Relaxed structures: InGa4Al2P7

In InGa4Al2P7, every P atom was replaced by As or Sb. Each began in the structure of InGa4Al2P7, and the atoms and the lattice relaxed within its symmetry.

InGa4Al2Sb7 (R3m), relaxed in PBEsol:
{"group": "R3m", "cell": {"a": 4.375, "c": 74.96}, "sites": [["Al", "3a", 0, 0, 0.7162], ["Al", "3a", 0, 0, 0.8569], ["Ga", "3a", 0, 0, 0.1432], ["Ga", "3a", 0, 0, 0.2839], ["Ga", "3a", 0, 0, 0.4298], ["Ga", "3a", 0, 0, 0.5705], ["In", "3a", 0, 0, 0.9995], ["Sb", "3a", 0, 0, 0.1079], ["Sb", "3a", 0, 0, 0.2486], ["Sb", "3a", 0, 0, 0.3944], ["Sb", "3a", 0, 0, 0.5351], ["Sb", "3a", 0, 0, 0.6807], ["Sb", "3a", 0, 0, 0.8213], ["Sb", "3a", 0, 0, 0.962]]}
